Monoclinic InGaAl2P2Sb2 from first principles

InGaAl2P2Sb2 was built from GaAlAsSb (Pmc21; itself made from GaAs by substitution) by replacing As by P, then replacing 50% of the Ga by In in an ordered pattern.

Our DFT code relaxed the cell in HSE06, with our DFT code's soft PAW datasets, plane waves to 420 eV, Gaussian smearing of 0.02 eV. A copy was also relaxed with r2SCAN (our DFT code) and the hybrid HISS+SOC (our DFT code).

Computing times, on virtual CPUs of a shared AMD EPYC server
Method | k-points | One run
HSE06 (our DFT code) | 6×3×4 | 75 s on 2 CPUs
r2SCAN (our DFT code) | 6×3×4 | 50 s on 1 CPU
MGGAC (VASP) | 6×3×4 | not given
LAK (VASP) | 6×3×4 | not given
HISS+SOC (our DFT code) | 4×2×3 | 4.1 min on 2 CPUs
One run is the wall time to compute the 8-atom cell from scratch, at fixed geometry with those k-points, plus any analysis of its bands, orbitals and charges, which differs between methods. Semilocal runs correct the energies, forces and stresses of HISS+SOC (our DFT code) for a coarse k-mesh, and a single run's time leaves them out.

The formation energy's elemental references include orthorhombic P. HISS is a doubly range-separated hybrid on PBE, with exact exchange only at middle range.

{"space_group": "Pm (No. 6)", "abc_angstrom": [6.842, 4.183, 7.219], "angles": [90, 90.16, 90], "sites": [["Al", "1a", 0.9831, 0, 0.6419], ["Al", "1a", 0.4807, 0, 0.3529], ["In", "1b", 0.5183, 0.5, 0.813], ["Ga", "1b", 0.0177, 0.5, 0.1916], ["P", "1a", 0.635, 0, 0.6445], ["P", "1a", 0.1294, 0, 0.3403], ["Sb", "1b", 0.1101, 0.5, 0.8317], ["Sb", "1b", 0.6297, 0.5, 0.1841]]}

At 0 K, HSE06 finds no imaginary vibration at the zone centre. Its HSE06 energy of mixing from GaAlPSb and InAlPSb in the Pmc21 structure is +10 meV/atom.

Property | HSE06 | r2SCAN | HISS+SOC
Band gap (eV) | 0.83 | 0.50 | 1.07
Formation energy (eV/atom) | −0.364 | −0.365 | n/a
Volume per atom (Å³) | 25.83 | 25.87 | 25.43
Bulk modulus (GPa) | n/a | n/a | 70

In HSE06 the gap is direct. PBEsol in our DFT code disagrees on the band gap, giving 0.17 eV. Local-orbital LDA in the program CP2K disagrees on the band gap, giving 0.19 eV.